Relaxed structures: PtInAl

In PtInAl, every Al atom was replaced by Ga or Tl. Each began in the structure of PtInAl, and the atoms and the lattice relaxed within its symmetry.

PtInAl (F-43m), relaxed in PBEsol (VASP):
{"group": "F-43m", "cell": {"a": 6.157}, "sites": [["Al", "4d", 0.25, 0.25, 0.75], ["In", "4c", 0.25, 0.25, 0.25], ["Pt", "4a", 0, 0, 0]]}

PtInTl (F-43m), held on the lattice of PtInAl, relaxed in PBEsol (VASP):
{"group": "F-43m", "cell": {"a": 6.156}, "sites": [["In", "4c", 0.25, 0.25, 0.25], ["Pt", "4a", 0, 0, 0], ["Tl", "4d", 0.25, 0.25, 0.75]]}
